Crystal record: Ba6Bi3O2 (I4/mmm)

The starting structure is a calculated one from the Alexandria database (agm003347464).

The geometry is from r2SCAN (500 eV cutoff) under symmetry constraints. Values from the hybrid HSE06, PBEsol and the machine-learned potential MACE-MPA-0 follow a separate relaxation.

Computing times, on virtual CPUs of a shared AMD EPYC server
Method | k-points | One run
r2SCAN | 6×6×6 | 2 min on 1 CPU
PBEsol | 6×6×6 | 70 s on 1 CPU
r2SCAN+rVV10 | 6×6×6 | 45 s on 2 CPUs
HSE06 | 6×6×6 | 53 s on 16 CPUs
MACE-MPA-0 | n/a | under 1 s on 1 CPU
One run is the wall time to compute the 11-atom cell from scratch, at fixed geometry with those k-points, plus any analysis of its bands, orbitals and charges, which differs between methods.

HSE06 tends to make a metal's bands too wide and its moments too large, so a GGA is often nearer to measurement. The density of states is a broadened average over interpolated bands, and can be 20% or more from the value at the Fermi level itself.

Property | r2SCAN | HSE06 | PBEsol | MACE-MPA-0
Formation energy (eV/atom) | −1.749 | −1.625 | −1.566 | −1.552
Volume per atom (Å³) | 37.03 | 36.84 | 35.45 | 38.86
Bulk modulus (GPa) | 32 | n/a | 33 | n/a
Density of states within 0.4 eV of E_F (states/eV per atom) | 0.69 | 0.58 | 0.65 | n/a
Shear modulus (GPa) | 14 | n/a | 14 | n/a
Debye temperature from elasticity (K) | 152 | n/a | 150 | n/a
Highest phonon at Γ (cm⁻¹) | n/a | n/a | 301 | 277

It has no band gap in r2SCAN, and the states at the Fermi level are mainly Bi p. It has none in HSE06 either.

At 0 K, PBEsol finds no imaginary vibration at the zone centre, though MACE-MPA-0 finds it unstable, with imaginary vibration at the zone centre (down to 50i cm⁻¹).

{"space_group": "I4/mmm (No. 139)", "abc_angstrom": [5.341, 5.341, 28.549], "angles": [90, 90, 90], "sites": [["O", "4e", 0, 0, 0.3943], ["Ba", "4e", 0, 0, 0.3057], ["Ba", "8g", 0, 0.5, 0.0859], ["Bi", "2a", 0, 0, 0], ["Bi", "4e", 0, 0, 0.175]]}